MoAg (R-3m)

This crystal was modelled from MoCu (R-3m; itself made from Mo by substitution) by replacing Cu by Ag.

How was it computed?
The geometry is from PBEsol (420 eV cutoff) under symmetry constraints. Values from the machine-learned potential PET-OMat-S follow a separate relaxation.

Computing times, on virtual CPUs of a shared Intel Xeon (Granite Rapids) server
Method | k-points | One run
PBEsol | 16×16×16 | 53 s on 1 CPU
r2SCAN | 16×16×16 | 34 s on 1 CPU
PET-OMat-S | n/a | under 1 s on 1 CPU
One run is the wall time to compute the 2-atom cell from scratch, at fixed geometry with those k-points, plus any analysis of its bands, orbitals and charges, which differs between methods.

A machine-learned potential finds that this structure, once disturbed, distorts and gains at least 33 meV per atom. The density of states is a broadened average over interpolated bands, and can be 20% or more from the value at the Fermi level itself. The Fermi velocity is from interpolated bands, which at times puts it 10 to 20% too low.

What does the calculation predict?
Formation energy (eV/atom): PBEsol gives 0.484, PET-OMat-S gives 0.530
Volume per atom (Å³): PBEsol gives 15.82, PET-OMat-S gives 16.53
Density of states at E_F (states/eV per atom): PBEsol gives 0.75
Highest phonon at Γ (cm⁻¹): PBEsol gives 203, PET-OMat-S gives 185
Mean Fermi velocity (10⁵ m/s): PBEsol gives 5.9

It has no band gap in PBEsol, and the states at the Fermi level are mainly Mo d.

What is known of its stability?
At 0 K, PBEsol finds no imaginary vibration at the zone centre, though PET-OMat-S finds it unstable against strain. In PBEsol it is unstable against its elements.

Where are the atoms?
The crystal is trigonal (R-3m). Its primitive cell in JSON:
{"lattice_angstrom": [[-2.7369, 0.0, 0.0], [1.3685, -2.3702, 0.0], [1.3685, 0.7901, 4.8768]], "species": ["Ag", "Mo"], "fractional": [[0.0, 0.0, 0.0], [0.0, 0.5, 0.5]]}